Crystal record: InGaAlSbAs2 (C2)

InGaAlSbAs2 was derived from InGaAlSb3 (Imm2) by replacing 66.7% of the Sb by As in an ordered pattern.

How was it computed?
We optimised the atoms and lattice with plane-wave PBEsol in VASP, keeping the symmetry. We then ran the hybrid HSE06@PBE (GPAW) on the result. For comparison we relaxed it with the machine-learned potential MACE-MPA-0.

Computing times, on virtual CPUs of a shared server
Method | k-points | One run
PBEsol (VASP) | 4×4×4 | not given
SCAN (VASP) | 4×4×4 | not given
HSE06@PBE (GPAW) | 3×3×3 | 8.8 min on 4 CPUs
MACE-MPA-0 | n/a | under 1 s on 1 CPU
One run is the wall time to compute the 12-atom cell from scratch, at fixed geometry with those k-points, plus any analysis of its bands, orbitals and charges, which differs between methods.

What does the calculation predict?
Property | Method and value
Band gap (eV) | PBEsol gives 0.20, HSE06@PBE gives 0.86
Formation energy (eV/atom) | PBEsol gives −0.219, MACE-MPA-0 gives −0.263
Volume per atom (Å³) | PBEsol gives 26.43, MACE-MPA-0 gives 27.40
Bulk modulus (GPa) | MACE-MPA-0 gives 55

The PBEsol gap is so narrow that the bands may be crossed or inverted.

What is known of its stability?
At 0 K, MACE-MPA-0 finds no imaginary vibration in a supercell of 48 atoms. Its PBEsol energy of mixing from InGaAlSb3 and InGaAlAs3 in the Imm2 structure is +11 meV/atom.

Where are the atoms?
The crystal is monoclinic (C2). Its primitive cell in POSCAR format:
InGaAlSbAs2
1.0
4.2191 4.2126 0
4.2155 -4.2091 0
-2.1095 -2.1063 -8.9296
Al Ga In As Sb
2 2 2 4 2
Direct
0.1576 0.4818 0.3341
0.6765 0.0182 0.3341
0.9842 0 0.0074
0.5231 0.5 0.0074
0.3373 0.9816 0.6588
0.8216 0.5184 0.6588
0.9887 0.75 0.4773
0.4942 0.25 0.4884
0.6744 0.75 0.8488
0.8344 0.25 0.1689
0.1717 0.25 0.8435
0.3363 0.75 0.1726